Relaxed structures: Pt3Pd3Sb2

In Pt3Pd3Sb2, every Pt atom was replaced by Ni, Cu or Ag. Each began in the structure of Pt3Pd3Sb2, and the atoms and the lattice relaxed within its symmetry.

Cu3Pd3Sb2 (I-4m2), held on the lattice of Pt3Pd3Sb2, relaxed in PBEsol (GPAW):
{"group": "I-4m2", "cell": {"a": 3.958, "c": 16.49}, "sites": [["Cu", "2d", 0, 0.5, 0.75], ["Cu", "4f", 0, 0.5, 0.5002], ["Pd", "2c", 0, 0.5, 0.25], ["Pd", "4e", 0, 0, 0.1127], ["Sb", "4e", 0, 0, 0.3698]]}
